Relaxed structures from a DFT study of F on As's site in AlAs (F-43m)

They can include metastable forms and reference structures, such as a clean host or a free molecule. Learned potentials proposed many of the starting structures, and made any amorphous part.

A periodic cell (Al64As63F, charge -2), relaxed in r2SCAN:
128
Lattice="-11.3574 0 11.3574 0 11.3574 11.3574 -11.3574 11.3574 0" pbc="T T T"
F -11.232 12.881 1.866
Al -8.527 5.695 2.834
Al -5.68 8.514 2.838
Al -11.328 8.643 2.794
Al -0.304 2.844 2.923
Al -2.876 5.692 2.854
As -9.848 10.136 4.087
As -4.302 4.273 4.284
As -7.119 7.12 4.265
As -12.934 12.764 4.397
Al -8.558 8.62 5.598
Al -11.324 11.361 5.631
Al -8.507 14.157 5.648
Al -8.531 2.828 5.702
Al -11.347 5.716 5.661
Al -5.73 5.687 5.709
Al -2.833 8.514 5.698
Al -5.651 11.357 5.707
Al -11.361 16.977 5.653
Al -2.949 2.852 5.778
As -7.131 4.254 7.137
As -9.909 7.123 7.073
As -4.271 7.093 7.111
As -12.746 9.934 7.064
As -7.1 9.933 7.1
As -9.94 12.778 7.101
As -12.803 15.619 7.125
As -15.693 12.75 7.161
Al -11.351 8.5 8.498
Al -5.694 8.503 8.537
Al -14.179 11.337 8.497
Al -8.518 11.351 8.516
Al -11.364 14.19 8.523
Al -11.335 19.862 8.534
Al -11.331 2.88 8.559
Al -8.586 5.634 8.587
Al -2.816 11.37 8.555
Al -17.109 14.172 8.592
Al -14.22 17.04 8.556
As -12.747 7.062 9.925
As -15.562 9.883 9.903
As -9.936 9.922 9.935
As -4.259 9.934 9.942
As -12.78 12.764 9.94
As -7.098 12.778 9.936
As -9.939 15.616 9.937
As -7.106 7.07 9.95
As -18.464 12.67 9.962
As -15.643 15.603 9.962
As -12.783 18.464 9.953
As -9.847 4.109 10.066
Al -11.304 5.613 11.311
Al -14.165 8.476 11.344
Al -16.992 11.284 11.324
Al -10.998 0.483 11.393
Al -8.523 8.49 11.361
Al -11.353 11.342 11.354
Al -5.679 11.351 11.359
Al -14.206 14.183 11.366
Al -8.518 14.195 11.357
Al -17.109 16.962 11.41
Al -11.35 17.05 11.364
Al -14.131 19.951 11.391
Al -20.157 13.365 11.646
As -18.579 15.422 12.694
As -15.606 18.457 12.748
As -12.639 21.466 12.681
As -12.846 4.311 12.752
As -15.62 7.098 12.774
As -9.94 7.061 12.775
As -18.415 9.901 12.753
As -12.77 9.919 12.775
As -7.101 9.921 12.776
As -15.62 12.753 12.773
As -9.939 12.773 12.777
As -4.268 12.778 12.78
As -12.772 15.618 12.772
As -7.102 15.623 12.776
As -9.932 18.483 12.773
Al -19.742 11.707 13.862
Al -19.866 16.923 14.127
Al -11.349 8.49 14.19
Al -14.193 11.348 14.196
Al -8.52 11.342 14.194
Al -17.046 14.222 14.183
Al -11.356 14.199 14.198
Al -5.691 14.192 14.202
Al -14.174 17.07 14.188
Al -17.04 19.833 14.186
Al -14.174 22.69 14.168
As -21.341 15.514 15.548
As -12.779 7.084 15.625
As -15.605 9.925 15.625
As -9.938 9.919 15.614
As -18.376 12.775 15.647
As -12.764 12.766 15.618
As -7.112 12.769 15.621
As -15.58 15.624 15.593
As -9.933 15.618 15.617
As -18.478 18.388 15.572
As -12.728 18.513 15.571
As -15.62 21.275 15.587
Al -14.18 14.202 17.035
Al -17.024 17.017 17.008
Al -19.875 19.818 17.003
Al -14.181 19.872 17.009
Al -17.04 22.688 17.02
Al -11.346 11.349 17.053
As -18.462 15.605 18.427
As -12.745 15.627 18.434
As -21.309 18.417 18.43
As -15.6 18.441 18.424
As -18.453 21.242 18.41
As -12.769 9.932 18.476
As -15.583 12.777 18.471
As -9.933 12.761 18.483
Al -17.02 19.851 19.845
Al -17.037 14.191 19.856
Al -19.871 17.023 19.858
Al -14.181 17.025 19.851
Al -19.865 22.638 19.874
As -12.775 12.813 21.296
As -15.633 15.629 21.27
As -18.452 18.448 21.27
As -21.323 21.301 21.313
Al -14.223 14.2 22.688
Al -17.04 17.04 22.703
Al -19.868 19.888 22.68

A periodic cell (Al64As63F, charge -1, atomic moments summing to 0.3 μB), relaxed in r2SCAN:
128
Lattice="-11.3574 0 11.3574 0 11.3574 11.3574 -11.3574 11.3574 0" pbc="T T T"
F -11.293 12.904 1.704
Al -11.345 8.601 2.807
Al -0.31 2.842 2.881
Al -2.896 5.714 2.854
As -9.878 10.09 4.113
As -4.299 4.273 4.276
As -7.115 7.117 4.256
As -12.909 12.756 4.362
Al -8.546 8.593 5.616
Al -11.337 11.355 5.639
Al -8.528 14.16 5.635
Al -2.923 2.853 5.746
Al -0.016 5.636 5.653
Al -11.351 5.697 5.665
Al -5.718 5.694 5.7
Al -2.837 8.522 5.697
As -7.119 4.252 7.12
As -9.919 7.107 7.086
As -4.268 7.101 7.108
As -12.759 9.93 7.063
As -7.102 9.939 7.098
As -15.669 12.752 7.132
As -9.944 12.772 7.09
As -12.8 15.617 7.116
Al -11.348 2.86 8.546
Al -2.851 5.691 8.542
Al -11.361 8.5 8.5
Al -5.691 8.51 8.533
Al -14.179 11.342 8.497
Al -8.526 11.351 8.515
Al -11.359 14.192 8.514
Al -5.694 14.193 8.498
Al -8.56 5.624 8.579
Al -17.076 14.182 8.556
As -12.756 7.062 9.927
As -7.108 7.073 9.948
As -15.573 9.891 9.899
As -9.945 9.921 9.93
As -4.258 9.94 9.941
As -18.44 12.705 9.935
As -12.774 12.768 9.931
As -7.107 12.775 9.933
As -15.627 15.603 9.944
As -9.938 15.619 9.93
As -12.779 18.471 9.95
As -9.879 4.114 10.056
Al -11.328 5.624 11.333
Al -14.174 8.485 11.342
Al -16.992 11.305 11.317
Al -8.526 8.498 11.356
Al -11.356 11.345 11.352
Al -5.682 11.355 11.357
Al -14.202 14.18 11.357
Al -8.522 14.197 11.352
Al -17.097 16.959 11.381
Al -11.353 17.046 11.357
Al -14.152 19.93 11.382
Al -11.089 0.421 11.506
Al -20.076 13.604 11.552
As -18.419 9.923 12.745
As -18.566 15.438 12.709
As -12.669 21.427 12.71
As -12.873 4.326 12.756
As -15.64 7.114 12.765
As -9.943 7.068 12.771
As -12.774 9.92 12.77
As -7.108 9.928 12.773
As -15.622 12.762 12.769
As -9.938 12.772 12.772
As -4.267 12.781 12.777
As -12.771 15.611 12.765
As -7.107 15.624 12.773
As -15.622 18.445 12.76
As -9.938 18.477 12.77
Al -19.817 11.605 13.898
Al -19.891 16.93 14.137
Al -17.045 8.53 14.197
Al -11.356 8.496 14.188
Al -14.198 11.35 14.186
Al -8.525 11.345 14.195
Al -17.046 14.206 14.19
Al -11.356 14.194 14.195
Al -5.691 14.196 14.194
Al -14.182 17.047 14.187
Al -8.529 17.05 14.189
Al -17.055 19.84 14.188
Al -14.196 22.685 14.177
As -21.363 15.511 15.536
As -12.788 7.096 15.62
As -15.609 9.933 15.621
As -9.944 9.921 15.613
As -18.428 12.763 15.606
As -12.769 12.762 15.609
As -7.109 12.774 15.613
As -15.594 15.615 15.601
As -9.934 15.615 15.614
As -18.489 18.388 15.57
As -12.747 18.486 15.581
As -15.631 21.271 15.597
Al -5.694 11.335 17.022
Al -17.028 11.359 17.043
Al -11.35 11.353 17.048
Al -14.184 14.191 17.031
Al -8.528 14.184 17.049
Al -17.04 17.014 17.007
Al -19.881 19.826 17.005
Al -14.191 19.863 17.012
As -18.477 15.6 18.418
As -12.759 15.621 18.438
As -21.319 18.441 18.444
As -15.614 18.436 18.424
As -18.465 21.25 18.421
As -12.774 9.943 18.475
As -15.599 12.778 18.467
As -9.937 12.767 18.475
Al -17.031 19.851 19.848
Al -14.173 11.375 19.913
Al -19.878 17.028 19.852
Al -14.192 17.025 19.854
Al -22.698 19.905 19.916
Al -19.865 22.667 19.875
As -12.756 12.803 21.324
As -15.645 15.632 21.27
As -18.471 18.459 21.272
As -21.318 21.367 21.358
Al -14.23 14.207 22.685
Al -17.055 17.046 22.7
Al -19.879 19.899 22.69

A periodic cell (Al64As63F, charge +1, atomic moments summing to 0.3 μB), relaxed in r2SCAN:
128
Lattice="-11.3574 0 11.3574 0 11.3574 11.3574 -11.3574 11.3574 0" pbc="T T T"
Al -11.233 11.201 0.124
Al -8.64 11.199 2.716
Al -5.682 8.505 2.844
Al -2.858 5.706 2.852
As -12.74 12.779 4.222
As -4.259 4.26 4.254
As -7.1 7.088 4.257
As -9.983 9.896 4.261
Al -5.725 11.351 5.632
Al -2.831 2.851 5.669
Al -5.676 5.676 5.682
Al -0.014 5.705 5.696
Al -8.513 8.505 5.675
Al -2.849 8.53 5.688
Al -17.032 11.357 5.683
Al -11.357 11.356 5.684
Al -8.524 14.161 5.66
As -7.104 4.259 7.098
As -9.951 7.102 7.088
As -4.259 7.099 7.098
As -12.785 9.94 7.088
As -7.107 9.936 7.085
As -15.617 12.789 7.098
As -9.94 12.769 7.097
As -12.773 15.616 7.097
Al -5.688 2.85 8.526
Al -8.505 5.707 8.499
Al -2.842 5.676 8.515
Al -11.361 8.525 8.511
Al -5.669 8.531 8.508
Al -14.202 11.356 8.513
Al -8.516 11.351 8.517
Al -11.362 14.188 8.518
Al -5.671 14.176 8.51
Al -8.518 16.998 8.5
Al -11.363 19.862 8.521
Al -2.793 11.35 8.564
As -9.969 4.302 9.911
As -12.792 7.111 9.922
As -7.093 7.116 9.931
As -15.627 9.94 9.929
As -9.939 9.939 9.931
As -4.247 9.937 9.946
As -12.781 12.768 9.934
As -7.097 12.771 9.935
As -15.617 15.616 9.941
As -9.939 15.6 9.934
As -12.776 18.446 9.939
As -18.494 12.779 9.974
Al -8.455 3.014 11.292
Al -11.364 5.723 11.349
Al -5.661 5.705 11.342
Al -8.492 19.795 11.331
Al -14.203 8.525 11.354
Al -8.515 8.529 11.353
Al -17.031 11.356 11.357
Al -11.358 11.353 11.356
Al -5.679 11.351 11.354
Al -14.198 14.188 11.352
Al -8.518 14.184 11.357
Al -2.821 14.161 11.362
Al -11.361 17.016 11.354
Al -5.661 16.999 11.356
Al -14.193 19.863 11.352
As -12.803 4.302 12.745
As -18.454 9.895 12.731
As -15.627 7.102 12.764
As -9.939 7.116 12.775
As -12.783 9.939 12.775
As -7.094 9.938 12.777
F -21.294 11.699 12.776
As -15.618 12.769 12.774
As -9.938 12.77 12.777
As -4.259 12.769 12.777
As -12.781 15.6 12.776
As -7.095 15.601 12.777
As -18.432 15.658 12.807
As -9.938 18.431 12.777
As -15.608 18.459 12.789
As -12.779 21.255 12.822
Al -8.513 5.724 14.202
Al -11.361 8.529 14.199
Al -5.673 8.526 14.199
Al -14.198 11.351 14.199
Al -8.517 11.353 14.197
Al -2.846 11.357 14.195
Al -17.055 14.161 14.19
Al -11.359 14.184 14.197
Al -5.678 14.188 14.2
Al -14.215 16.998 14.197
Al -8.515 17.016 14.199
Al -11.384 19.796 14.222
Al -11.424 3.014 14.261
As -18.585 12.725 15.486
As -12.783 7.116 15.621
As -15.629 9.936 15.607
As -9.938 9.938 15.621
As -12.78 12.77 15.618
As -7.095 12.769 15.619
As -15.639 15.579 15.617
As -9.938 15.601 15.619
As -21.265 15.658 15.64
As -12.803 18.399 15.641
As -18.443 18.469 15.629
As -15.606 21.297 15.624
Al -8.515 8.525 17.042
Al -11.36 11.351 17.036
Al -14.204 14.176 17.043
Al -8.514 14.188 17.035
Al -17.039 17.017 17.034
Al -14.2 19.859 17.039
Al -11.358 16.999 17.053
As -18.455 15.579 18.433
As -12.768 9.936 18.468
As -15.617 12.746 18.455
As -9.937 12.769 18.455
As -12.779 15.581 18.477
As -15.618 18.437 18.454
As -21.283 18.459 18.465
As -18.448 21.297 18.465
Al -8.519 11.357 19.868
Al -11.353 14.162 19.893
Al -14.197 17.019 19.875
Al -17.032 19.859 19.871
As -15.594 15.58 21.293
As -18.431 18.399 21.269
As -21.25 21.254 21.293
As -12.648 12.724 21.423

A periodic cell (Al27As26F, charge -2), relaxed in r2SCAN:
54
Lattice="-8.5181 0 8.5181 0 8.5181 8.5181 -8.5181 8.5181 0" pbc="T T T"
Al -8.263 8.799 0.747
Al -6.022 8.416 2.505
Al -11.386 8.518 2.905
As -9.918 9.988 4.216
As -4.254 4.253 4.262
As -7.134 7.056 4.291
Al -8.571 8.511 5.644
Al -5.679 5.698 5.665
Al -11.347 11.357 5.701
Al -14.271 8.522 5.787
As -7.149 4.303 7.044
As -9.999 7.115 7.075
As -4.254 7.148 7.062
As -7.127 9.94 7.06
As -9.917 12.818 7.092
As -12.854 10.002 7.2
Al -5.624 3.158 8.535
Al -8.57 5.698 8.494
Al -2.744 5.813 8.496
Al -5.695 8.535 8.5
Al -8.525 11.361 8.513
Al -11.403 8.5 8.55
As -9.957 4.243 9.871
As -12.759 7.017 9.937
As -7.117 7.105 9.923
As -9.957 9.945 9.941
As -4.267 9.939 9.94
F -15.239 11.326 9.895
As -7.118 12.779 9.956
As -12.657 12.953 9.96
As -9.916 15.641 10.048
Al -8.45 2.498 10.777
Al -11.317 5.648 11.344
Al -5.726 5.676 11.403
Al -8.535 8.513 11.367
Al -11.434 11.323 11.364
Al -5.696 11.343 11.369
Al -8.57 14.144 11.432
As -12.971 9.842 12.577
As -15.754 12.691 12.634
As -9.958 7.11 12.786
As -7.128 9.942 12.812
As -10 12.714 12.822
As -12.852 15.646 12.842
Al -11.404 8.632 14.12
Al -14.269 11.34 14.05
Al -16.984 14.237 14.198
Al -11.43 14.162 14.21
Al -8.615 11.275 14.273
As -12.86 12.706 15.568
As -9.902 9.795 15.716
As -15.693 15.733 15.793
Al -11.351 11.317 16.959
Al -14.212 14.191 16.999

A periodic cell (Al64As63F, charge -1, atomic moments summing to 0.3 μB), relaxed in r2SCAN:
128
Lattice="-11.3574 0 11.3574 0 11.3574 11.3574 -11.3574 11.3574 0" pbc="T T T"
Al -2.772 0.022 2.788
Al -5.682 2.841 2.844
Al -8.523 5.682 2.842
Al -11.335 8.574 2.815
Al -2.913 5.739 2.872
Al -5.697 8.526 2.853
As -9.878 10.026 4.159
As -12.727 12.835 4.215
As -4.29 4.271 4.286
As -7.112 7.1 4.275
Al -11.31 11.378 5.627
Al -2.843 2.853 5.686
Al -11.354 5.696 5.674
Al -5.717 5.674 5.722
Al -14.174 8.528 5.654
Al -2.865 8.54 5.705
Al -8.537 8.553 5.658
Al -17.003 11.357 5.657
Al -5.709 11.376 5.678
Al -8.51 14.19 5.68
Al -0.032 5.74 5.753
As -7.13 4.24 7.138
As -9.921 7.083 7.113
As -4.28 7.1 7.121
As -7.106 9.937 7.111
As -12.746 9.962 7.055
As -15.635 12.789 7.117
As -9.937 12.786 7.105
As -12.802 15.631 7.132
Al -11.363 2.857 8.545
Al -14.183 5.684 8.503
Al -11.352 8.523 8.494
Al -5.704 8.503 8.55
Al -0.012 8.526 8.536
Al -19.833 11.332 8.507
Al -14.181 11.358 8.491
Al -8.521 11.358 8.525
Al -2.837 11.379 8.549
Al -11.362 14.2 8.525
Al -8.57 5.6 8.606
Al -17.109 14.162 8.591
Al -14.238 17.034 8.56
As -12.764 7.105 9.922
As -15.588 9.932 9.909
As -9.941 9.934 9.94
As -4.264 9.937 9.948
As -12.781 12.776 9.938
As -7.095 12.784 9.938
As -9.937 15.622 9.939
As -7.125 7.068 9.966
As -18.551 12.756 10.029
As -15.654 15.598 9.97
As -12.79 18.46 9.954
As -9.921 4.116 10.072
Al -11.355 5.658 11.339
Al -14.188 8.517 11.348
Al -17.034 11.339 11.321
Al -22.376 11.558 11.341
Al -8.534 8.504 11.374
Al -11.358 11.356 11.357
Al -5.681 11.358 11.362
Al -14.211 14.184 11.371
Al -8.517 14.199 11.357
Al -17.127 16.952 11.41
Al -11.358 17.041 11.364
Al -14.155 19.928 11.381
Al -20.337 13.634 11.732
As -18.428 9.909 12.744
As -18.61 15.456 12.742
As -12.637 21.415 12.706
As -12.891 4.363 12.775
As -15.644 7.132 12.77
As -9.953 7.081 12.793
As -12.78 9.94 12.779
As -7.099 9.935 12.78
As -15.639 12.769 12.78
As -9.938 12.779 12.778
As -4.26 12.784 12.777
As -12.781 15.617 12.778
As -7.098 15.621 12.777
As -15.624 18.448 12.754
As -9.929 18.463 12.771
F -21.576 14.137 13.059
Al -19.879 11.504 13.929
Al -11.364 8.515 14.204
Al -14.209 11.362 14.196
Al -8.517 11.356 14.198
Al -17.075 14.215 14.19
Al -11.361 14.198 14.2
Al -19.853 17.008 14.187
Al -14.196 17.054 14.191
Al -17.008 19.881 14.188
Al -11.443 3.154 14.291
As -12.803 7.124 15.642
As -9.94 9.94 15.619
As -15.635 9.952 15.627
As -18.484 12.77 15.59
As -12.78 12.777 15.618
As -7.097 12.776 15.621
As -15.612 15.62 15.598
As -9.938 15.616 15.621
As -18.438 18.46 15.596
As -12.751 18.481 15.586
As -15.565 21.322 15.577
As -21.287 15.724 15.734
Al -8.507 8.513 17.021
Al -11.357 11.362 17.048
Al -14.201 14.203 17.034
Al -17.021 17.04 17.02
Al -8.531 14.183 17.052
As -18.443 15.62 18.445
As -12.768 15.622 18.442
As -15.595 18.463 18.432
As -18.422 21.286 18.416
As -12.787 9.952 18.474
As -15.615 12.776 18.454
As -9.94 12.768 18.478
As -21.286 18.49 18.482
Al -17.027 14.2 19.869
Al -19.869 17.031 19.867
Al -17.015 19.872 19.854
As -12.748 12.769 21.322
As -15.603 15.621 21.285
As -18.431 18.441 21.271
As -21.257 21.263 21.261
Al -14.193 14.189 22.707
Al -17.027 17.031 22.709
Al -19.851 19.856 22.689

A periodic cell (Al27As26F, charge -1, atomic moments summing to 0.4 μB), relaxed in r2SCAN:
54
Lattice="-8.5181 0 8.5181 0 8.5181 8.5181 -8.5181 8.5181 0" pbc="T T T"
Al -8.507 5.687 2.845
Al -11.307 8.539 2.849
As -9.769 9.96 4.129
As -4.246 4.241 4.238
As -7.094 7.108 4.265
Al -2.868 8.489 5.622
Al -11.337 11.302 5.635
Al -8.511 2.839 5.691
Al -5.688 5.643 5.66
Al -11.34 5.723 5.726
Al -8.527 8.52 5.679
Al -14.213 8.552 5.738
As -7.102 4.253 7.127
As -4.267 7.08 7.067
As -7.072 9.947 7.095
As -9.937 12.744 7.061
As -9.954 7.156 7.157
As -12.894 10.016 7.222
Al -0.206 8.354 8.332
Al -11.302 2.854 8.548
Al -2.859 5.634 8.473
Al -14.207 5.723 8.549
Al -8.527 5.677 8.534
Al -5.663 8.513 8.513
Al -8.51 11.349 8.509
Al -11.428 8.556 8.557
Al -14.421 11.422 8.85
F -16.307 9.424 9.311
As -4.237 9.932 9.932
As -7.102 12.777 9.938
As -9.987 15.552 9.919
As -9.777 4.145 9.984
As -7.071 7.106 9.952
As -12.873 7.194 10.008
As -9.935 9.955 9.952
As -12.745 12.824 9.98
Al -16.35 11.068 11.009
Al -11.339 5.634 11.296
Al -5.672 11.344 11.345
Al -8.513 8.512 11.355
Al -14.368 8.79 11.413
Al -11.33 11.392 11.386
Al -14.137 14.252 11.416
As -9.945 7.069 12.743
As -15.545 12.743 12.731
As -7.098 9.941 12.778
As -12.746 9.99 12.808
As -9.923 12.815 12.815
As -12.739 15.699 12.84
Al -8.516 5.592 14.105
Al -14.145 11.412 14.239
As -10.01 9.932 15.537
As -15.659 15.551 15.555
As -12.739 12.826 15.683

A periodic cell (Al27As26F, charge +2), relaxed in HSE06:
54
Lattice="-8.5181 0 8.5181 0 8.5181 8.5181 -8.5181 8.5181 0" pbc="T T T"
Al -8.376 8.398 0.139
Al -5.808 8.398 2.706
Al -5.675 2.85 2.838
Al -0.339 3.238 3.176
As -7.165 7.094 4.236
As -4.262 4.285 4.252
As -9.951 9.921 4.276
Al -5.66 5.741 5.639
Al -2.836 2.888 5.678
Al -8.5 8.529 5.713
Al -5.67 11.307 5.668
As -7.151 4.329 7.046
As -9.954 7.11 7.08
As -4.251 7.128 7.093
As -12.757 9.921 7.08
As -7.098 9.954 7.108
As -9.929 12.803 7.104
Al -5.338 3.237 8.175
Al -2.8 5.739 8.503
Al -8.504 5.76 8.526
Al -11.321 8.531 8.533
Al -5.666 8.542 8.509
Al -2.823 11.306 8.51
Al -8.515 11.37 8.518
Al -5.649 14.113 8.49
As -9.985 4.329 9.88
As -12.795 7.094 9.867
As -7.096 7.157 9.936
F -15.613 9.027 9.937
As -9.924 9.954 9.935
As -4.265 9.955 9.938
As -7.095 12.772 9.937
As -12.729 12.842 9.992
As -9.914 15.611 10.006
Al -5.689 5.758 11.346
Al -2.87 8.53 11.341
Al -11.392 5.741 11.372
Al -8.523 8.541 11.366
Al -11.366 11.306 11.362
Al -8.543 14.113 11.384
As -12.888 9.886 12.664
As -9.94 7.128 12.782
As -7.094 9.955 12.767
As -9.962 12.718 12.804
As -15.56 12.842 12.824
As -12.758 15.627 12.792
Al -8.529 5.739 14.234
Al -11.354 8.541 14.198
Al -5.692 8.529 14.162
Al -8.522 11.306 14.209
Al -11.356 14.172 14.194
As -12.746 12.719 15.589
As -15.545 15.611 15.637
As -9.821 9.88 15.73

A periodic cell (Al27As26F, charge +1, net moment 1 μB), relaxed in HSE06:
54
Lattice="-8.5181 0 8.5181 0 8.5181 8.5181 -8.5181 8.5181 0" pbc="T T T"
Al -8.385 8.406 0.128
Al -5.799 8.401 2.715
Al -2.838 0.029 2.845
Al -5.674 2.851 2.841
As -9.91 9.979 4.234
As -4.26 4.287 4.252
As -7.146 7.095 4.252
Al -5.67 0.028 5.676
Al -8.512 2.821 5.703
Al -2.835 2.888 5.679
Al -5.659 5.724 5.659
Al -8.52 8.546 5.68
As -7.13 4.33 7.066
As -9.956 7.133 7.076
As -4.256 7.135 7.098
As -12.799 9.98 7.122
As -7.1 9.955 7.094
As -9.929 12.806 7.105
Al -5.603 3.044 8.439
Al -11.33 2.821 8.521
Al -2.817 5.726 8.504
Al -8.521 5.75 8.508
Al -11.354 8.547 8.512
Al -5.676 8.548 8.519
Al -8.518 11.369 8.516
Al -5.651 14.138 8.495
As -9.962 4.331 9.899
As -12.781 7.095 9.886
As -7.096 7.139 9.935
F -15.61 8.94 9.939
As -9.941 9.955 9.933
As -4.251 9.956 9.941
As -7.097 12.778 9.938
As -12.749 12.845 9.969
As -9.925 15.615 9.99
Al -8.595 3.046 11.431
Al -11.371 5.726 11.371
Al -5.671 5.748 11.362
Al -8.513 8.549 11.355
Al -11.382 11.338 11.351
Al -8.539 14.14 11.383
As -12.879 9.897 12.672
As -9.933 7.137 12.775
As -7.092 9.955 12.781
As -9.962 12.733 12.801
As -15.583 12.847 12.804
As -12.756 15.65 12.794
Al -8.53 5.727 14.217
Al -11.354 8.544 14.197
Al -14.201 11.339 14.17
Al -11.356 14.191 14.195
As -12.751 12.733 15.59
As -15.56 15.613 15.625
As -9.831 9.897 15.719

A periodic cell (Al27As26F), relaxed in HSE06:
54
Lattice="-8.5181 0 8.5181 0 8.5181 8.5181 -8.5181 8.5181 0" pbc="T T T"
Al -8.412 8.324 0.122
Al -5.798 8.315 2.736
Al -5.679 2.838 2.856
Al -2.827 5.675 2.864
Al -11.307 8.587 2.865
As -9.794 10.074 4.113
As -4.26 4.261 4.274
As -7.152 7.045 4.293
Al -8.545 8.585 5.626
Al -8.521 2.833 5.746
Al -11.368 5.7 5.685
Al -5.671 5.675 5.707
Al -0.025 5.68 5.667
Al -14.189 8.586 5.745
Al -11.364 11.343 5.687
As -7.14 4.325 7.129
As -4.268 7.131 7.104
As -9.991 7.208 7.061
As -7.107 9.962 7.082
As -9.952 12.782 7.099
As -12.939 10.074 7.257
Al -11.306 2.832 8.532
Al -2.866 5.68 8.509
Al -8.57 5.791 8.483
Al -11.426 8.586 8.507
Al -5.687 8.557 8.523
Al -8.535 11.357 8.518
Al -5.652 14.115 8.492
Al -6.011 2.95 8.843
As -9.923 4.323 9.913
As -12.759 7.045 9.899
As -7.109 7.151 9.943
As -9.971 9.962 9.945
As -4.245 9.961 9.943
As -7.107 12.762 9.945
F -15.615 8.678 9.954
As -12.814 12.845 9.974
As -9.967 15.567 9.996
Al -8.207 2.95 11.04
Al -5.648 5.794 11.405
Al -8.529 8.557 11.365
Al -11.43 11.352 11.354
Al -8.559 14.115 11.402
As -12.901 9.869 12.669
As -9.948 7.132 12.785
As -7.109 9.961 12.807
As -9.99 12.719 12.824
As -15.597 12.845 12.757
As -12.743 15.727 12.828
Al -14.216 11.352 14.141
Al -11.369 8.545 14.202
As -12.745 12.718 15.581
As -15.577 15.566 15.602
As -9.836 9.865 15.734

A periodic cell (Al27As26F, charge -1, net moment 1 μB), relaxed in HSE06:
54
Lattice="-8.5181 0 8.5181 0 8.5181 8.5181 -8.5181 8.5181 0" pbc="T T T"
F -8.435 10.048 1.718
Al -5.668 2.835 2.85
Al -8.476 5.754 2.821
Al -0.293 2.833 2.891
Al -2.867 5.721 2.873
As -6.999 7.227 4.141
As -4.275 4.279 4.287
As -10.059 9.903 4.375
Al -8.469 8.5 5.643
Al -8.47 2.864 5.712
Al -5.718 5.697 5.696
Al -2.793 8.521 5.729
Al -8.484 14.187 5.705
Al -11.422 11.383 5.772
As -9.854 7.032 7.057
As -4.236 7.081 7.113
As -12.758 9.845 7.117
As -7.08 9.925 7.1
As -9.922 12.783 7.131
As -6.981 4.127 7.205
Al -8.452 5.605 8.495
Al -14.184 5.694 8.489
Al -11.269 8.451 8.479
Al -5.662 8.495 8.526
Al -8.49 11.347 8.533
Al -11.344 14.185 8.573
Al -16.763 8.92 8.676
Al -14.375 10.772 8.733
As -10.013 4.322 9.915
As -12.741 7.103 9.903
As -7.082 7.062 9.94
As -9.909 9.914 9.938
As -4.248 9.934 9.942
As -12.839 12.613 9.866
As -7.07 12.792 9.938
As -9.829 15.715 9.878
Al -14.123 8.778 11.09
Al -14.19 14.074 11.301
Al -11.347 16.984 11.342
Al -8.485 8.502 11.367
Al -11.326 11.371 11.36
As -15.67 12.68 12.715
As -9.861 12.792 12.749
As -12.784 15.529 12.719
As -9.91 7.096 12.804
As -12.706 9.924 12.787
As -7.067 9.922 12.797
Al -14.185 11.317 14.157
Al -11.323 14.165 14.159
Al -14.161 16.963 14.181
As -9.887 9.963 15.644
As -12.791 12.779 15.571
As -15.627 15.674 15.666
Al -11.377 11.361 17.002

A periodic cell (Al27As26F, charge -2), relaxed in HSE06:
54
Lattice="-8.5181 0 8.5181 0 8.5181 8.5181 -8.5181 8.5181 0" pbc="T T T"
F -8.377 10.012 1.905
Al -8.473 5.809 2.805
Al -5.677 2.841 2.851
Al -0.298 2.832 2.941
Al -2.863 5.694 2.858
As -6.977 7.287 4.108
As -4.295 4.29 4.297
As -10.104 9.922 4.418
Al -8.474 8.505 5.631
Al -8.463 2.896 5.719
Al -5.768 5.725 5.686
Al -2.792 8.512 5.732
Al -8.483 14.148 5.685
Al -2.963 2.863 5.816
As -9.85 7.034 7.062
As -4.241 7.075 7.107
As -12.8 9.824 7.146
As -7.086 9.931 7.102
As -9.947 12.788 7.135
As -6.945 4.122 7.208
Al -8.431 5.588 8.469
Al -14.181 5.698 8.482
Al -11.286 8.436 8.482
Al -5.662 8.492 8.521
Al -8.506 11.353 8.534
Al -8.149 0.481 8.561
Al -11.353 14.199 8.608
Al -14.482 10.529 8.822
As -12.865 12.598 9.83
As -9.805 15.765 9.833
As -9.984 4.299 9.914
As -12.742 7.087 9.919
As -7.087 7.061 9.94
As -9.926 9.916 9.939
As -4.25 9.938 9.941
As -7.079 12.802 9.936
Al -14.068 8.896 11.04
Al -14.17 14.065 11.281
Al -11.326 16.99 11.332
Al -8.493 8.502 11.368
Al -11.343 11.404 11.35
As -15.65 12.668 12.712
As -9.844 12.814 12.726
As -12.775 15.532 12.703
As -9.913 7.076 12.798
As -12.665 9.933 12.814
As -7.073 9.923 12.802
Al -11.312 14.17 14.149
Al -14.165 11.314 14.167
Al -14.166 16.94 14.177
As -9.902 9.967 15.61
As -12.777 12.786 15.577
As -15.642 15.62 15.62
Al -11.365 11.354 16.996

A periodic cell (Al27As26F, charge -4), relaxed in HSE06:
54
Lattice="-8.5181 0 8.5181 0 8.5181 8.5181 -8.5181 8.5181 0" pbc="T T T"
F -8.849 9.81 1.794
Al -8.512 5.73 2.831
Al -2.819 5.656 2.847
Al -5.63 2.827 2.859
Al -11.225 8.525 2.896
As -7.06 7.239 4.14
As -4.252 4.271 4.314
As -9.962 10.067 4.335
Al -5.75 5.748 5.638
Al -8.556 8.555 5.614
Al -8.464 2.868 5.745
Al -11.323 5.659 5.665
Al -14.168 8.441 5.747
Al -8.476 14.128 5.686
Al -11.456 11.276 5.825
As -6.975 4.232 7.135
As -9.894 7.094 7.083
As -4.218 7.088 7.086
As -7.075 9.924 7.095
As -9.962 12.772 7.13
As -12.937 9.921 7.296
Al -11.256 2.824 8.494
Al -8.47 5.637 8.462
Al -11.372 8.465 8.509
Al -5.629 8.507 8.525
Al -8.503 11.348 8.523
Al -11.354 14.181 8.61
Al -16.602 8.9 8.758
Al -14.773 10.861 8.945
As -9.884 4.284 9.939
As -7.064 7.076 9.946
As -9.929 9.915 9.944
As -12.858 12.657 9.852
As -7.065 12.77 9.95
As -9.847 15.67 9.871
As -12.767 7.07 9.965
As -4.187 9.931 9.952
Al -8.024 2.842 10.773
Al -14.362 8.82 10.956
Al -8.488 8.499 11.378
Al -11.392 11.377 11.353
Al -14.136 14.109 11.354
As -12.774 9.87 12.723
As -15.638 12.698 12.716
As -9.916 7.079 12.809
As -7.052 9.92 12.812
As -9.891 12.759 12.767
As -12.745 15.605 12.756
Al -14.157 11.321 14.133
Al -11.321 8.579 14.221
As -12.74 12.73 15.6
As -15.648 15.575 15.64
As -9.82 9.89 15.652
Al -14.156 14.188 17.001
